Relaxed structures: Zr2PtSi2

In Zr2PtSi2, one Zr atom in 14 was replaced by Ti or Hf. All runs used one cell of 35 atoms, in which the atoms and the lattice relaxed.

Zr2PtSi2 (C2/m), relaxed in r2SCAN:
{"group": "C2/m", "cell": {"a": 6.593, "b": 8.268, "c": 3.796, "beta": 125.13}, "sites": [["Pt", "2c", 0, 0, 0.5], ["Si", "4i", 0.2189, 0.5, 0.7189], ["Zr", "4g", 0, 0.2956, 0]]}

Zr2PtSi2 (started in C2/m), relaxed in PBEsol (doubtful: it relaxed to a cell whose proportions differ from the given one's by over 8%):
{"group": "Immm", "cell": {"a": 3.785, "b": 5.358, "c": 8.192}, "sites": [["Pt", "2b", 0, 0.5, 0.5], ["Si", "4g", 0, 0.2808, 0], ["Zr", "4i", 0, 0, 0.2953]]}

Zr2PtSi2 (C2/m), relaxed in HSE06:
{"group": "C2/m", "cell": {"a": 6.581, "b": 8.248, "c": 3.78, "beta": 125.05}, "sites": [["Pt", "2c", 0, 0, 0.5], ["Si", "4i", 0.2189, 0.5, 0.7189], ["Zr", "4g", 0, 0.2956, 0]]}

Ti substituting for Zr in Zr2PtSi2 (C2/m), 1 in 14, relaxed in r2SCAN:
{"group": "C2", "cell": {"a": 16.583, "b": 8.231, "c": 9.299, "beta": 112.14}, "sites": [["Pt", "2b", 0, 0.5002, 0.5], ["Pt", "4c", 0.0715, 0.0019, 0.2149], ["Pt", "4c", 0.1429, 0.4995, 0.9285], ["Pt", "4c", 0.2149, 0.9999, 0.6445], ["Si", "4c", 0.0085, 0.4965, 0.2433], ["Si", "4c", 0.063, 0.9999, 0.47], ["Si", "4c", 0.0787, 0.0047, 0.9608], ["Si", "4c", 0.1325, 0.4965, 0.1805], ["Si", "4c", 0.1519, 0.5001, 0.674], ["Si", "4c", 0.2046, 0.0001, 0.8981], ["Si", "4c", 0.2233, 0.9999, 0.3893], ["Ti", "2a", 0, 0.3006, 0], ["Zr", "2a", 0, 0.7034, 0], ["Zr", "4c", 0.0712, 0.7954, 0.7151], ["Zr", "4c", 0.0712, 0.2046, 0.7153], ["Zr", "4c", 0.1422, 0.7035, 0.4268], ["Zr", "4c", 0.1431, 0.2952, 0.4292], ["Zr", "4c", 0.2135, 0.7952, 0.1425], ["Zr", "4c", 0.2137, 0.2048, 0.1424]]}

Ti substituting for Zr in Zr2PtSi2 (C2/m), 1 in 14, relaxed in PBEsol (doubtful: it relaxed to a cell whose proportions differ from the given one's by over 8%):
{"group": "C2", "cell": {"a": 16.482, "b": 8.156, "c": 9.264, "beta": 112.0}, "sites": [["Pt", "2b", 0, 0.5002, 0.5], ["Pt", "4c", 0.0716, 0.002, 0.2149], ["Pt", "4c", 0.1429, 0.4993, 0.9285], ["Pt", "4c", 0.2149, 0.9999, 0.6443], ["Si", "4c", 0.0084, 0.4966, 0.2434], ["Si", "4c", 0.0631, 0.9998, 0.4698], ["Si", "4c", 0.0786, 0.0049, 0.9608], ["Si", "4c", 0.1326, 0.4965, 0.1806], ["Si", "4c", 0.1518, 0.5001, 0.6741], ["Si", "4c", 0.2047, 0.0001, 0.8979], ["Si", "4c", 0.2232, 0.9999, 0.3893], ["Ti", "2a", 0, 0.2999, 0], ["Zr", "2a", 0, 0.7038, 0], ["Zr", "4c", 0.0712, 0.7952, 0.7151], ["Zr", "4c", 0.0712, 0.2048, 0.7151], ["Zr", "4c", 0.1422, 0.7038, 0.4269], ["Zr", "4c", 0.1431, 0.295, 0.4292], ["Zr", "4c", 0.2135, 0.795, 0.1424], ["Zr", "4c", 0.2139, 0.205, 0.1424]]}

Ti substituting for Zr in Zr2PtSi2 (C2/m), 1 in 14, relaxed in HSE06:
{"group": "C2", "cell": {"a": 16.565, "b": 8.211, "c": 9.271, "beta": 112.28}, "sites": [["Pt", "2b", 0, 0.4998, 0.5], ["Pt", "4c", 0.0715, 0.0023, 0.2149], ["Pt", "4c", 0.143, 0.4999, 0.9284], ["Pt", "4c", 0.215, 0.9997, 0.6444], ["Si", "4c", 0.0085, 0.4965, 0.2432], ["Si", "4c", 0.063, 0.9999, 0.47], ["Si", "4c", 0.0787, 0.0043, 0.9608], ["Si", "4c", 0.1325, 0.4965, 0.1804], ["Si", "4c", 0.1519, 0.5002, 0.6739], ["Si", "4c", 0.2046, 0.0002, 0.8979], ["Si", "4c", 0.2233, 0.9999, 0.3892], ["Ti", "2a", 0, 0.3008, 0], ["Zr", "2a", 0, 0.7031, 0], ["Zr", "4c", 0.0712, 0.7953, 0.715], ["Zr", "4c", 0.0712, 0.2048, 0.7155], ["Zr", "4c", 0.1422, 0.7035, 0.4268], ["Zr", "4c", 0.1432, 0.2952, 0.4295], ["Zr", "4c", 0.2135, 0.205, 0.1422], ["Zr", "4c", 0.2135, 0.7951, 0.1425]]}

Hf substituting for Zr in Zr2PtSi2 (C2/m), 1 in 14, relaxed in r2SCAN:
{"group": "C2", "cell": {"a": 16.612, "b": 8.256, "c": 9.309, "beta": 112.19}, "sites": [["Hf", "2a", 0, 0.2955, 0], ["Pt", "2b", 0, 0.5, 0.5], ["Pt", "4c", 0.0714, 0.0018, 0.214], ["Pt", "4c", 0.1427, 0.4991, 0.9286], ["Pt", "4c", 0.2143, 0, 0.643], ["Si", "4c", 0.0089, 0.4995, 0.2451], ["Si", "4c", 0.0626, 0.9999, 0.4688], ["Si", "4c", 0.0802, 0.0008, 0.9598], ["Si", "4c", 0.1337, 0.4994, 0.1827], ["Si", "4c", 0.1518, 0.4999, 0.6741], ["Si", "4c", 0.2054, 0.0001, 0.8975], ["Si", "4c", 0.2232, 0.9999, 0.3885], ["Zr", "2a", 0, 0.7046, 0], ["Zr", "4c", 0.0714, 0.7956, 0.7146], ["Zr", "4c", 0.0714, 0.2044, 0.7145], ["Zr", "4c", 0.1427, 0.2955, 0.4282], ["Zr", "4c", 0.1428, 0.7042, 0.4283], ["Zr", "4c", 0.2141, 0.7955, 0.1428], ["Zr", "4c", 0.2142, 0.2044, 0.1428]]}

Hf substituting for Zr in Zr2PtSi2 (C2/m), 1 in 14, relaxed in PBEsol (doubtful: it relaxed to a cell whose proportions differ from the given one's by over 8%):
{"group": "C2", "cell": {"a": 16.509, "b": 8.183, "c": 9.273, "beta": 112.05}, "sites": [["Hf", "2a", 0, 0.2951, 0], ["Pt", "2b", 0, 0.4999, 0.5], ["Pt", "4c", 0.0714, 0.0015, 0.214], ["Pt", "4c", 0.1427, 0.4992, 0.9286], ["Pt", "4c", 0.2143, 0, 0.6429], ["Si", "4c", 0.0088, 0.4996, 0.2453], ["Si", "4c", 0.0626, 0.9999, 0.4687], ["Si", "4c", 0.0802, 0.0005, 0.9599], ["Si", "4c", 0.1339, 0.4996, 0.1827], ["Si", "4c", 0.1517, 0.4999, 0.6743], ["Si", "4c", 0.2055, 0.0001, 0.8973], ["Si", "4c", 0.2231, 0.9999, 0.3886], ["Zr", "2a", 0, 0.7049, 0], ["Zr", "4c", 0.0714, 0.2046, 0.7145], ["Zr", "4c", 0.0714, 0.7953, 0.7145], ["Zr", "4c", 0.1427, 0.2953, 0.4282], ["Zr", "4c", 0.1428, 0.7045, 0.4284], ["Zr", "4c", 0.2141, 0.7953, 0.1428], ["Zr", "4c", 0.2142, 0.2047, 0.1428]]}

Hf substituting for Zr in Zr2PtSi2 (C2/m), 1 in 14, relaxed in HSE06:
{"group": "C2", "cell": {"a": 16.594, "b": 8.24, "c": 9.283, "beta": 112.31}, "sites": [["Hf", "2a", 0, 0.2951, 0], ["Pt", "2b", 0, 0.5001, 0.5], ["Pt", "4c", 0.0714, 0.0013, 0.214], ["Pt", "4c", 0.1427, 0.4991, 0.9287], ["Pt", "4c", 0.2142, 0.0001, 0.6429], ["Si", "4c", 0.0089, 0.4998, 0.2454], ["Si", "4c", 0.0625, 0.9999, 0.4687], ["Si", "4c", 0.0803, 0.0003, 0.9597], ["Si", "4c", 0.1339, 0.4997, 0.1829], ["Si", "4c", 0.1517, 0.4999, 0.6742], ["Si", "4c", 0.2055, 0.0001, 0.8974], ["Si", "4c", 0.2232, 0.9999, 0.3885], ["Zr", "2a", 0, 0.7048, 0], ["Zr", "4c", 0.0714, 0.2044, 0.7144], ["Zr", "4c", 0.0714, 0.7955, 0.7145], ["Zr", "4c", 0.1427, 0.2955, 0.4281], ["Zr", "4c", 0.1428, 0.7043, 0.4284], ["Zr", "4c", 0.2141, 0.7955, 0.1428], ["Zr", "4c", 0.2142, 0.2044, 0.1429]]}
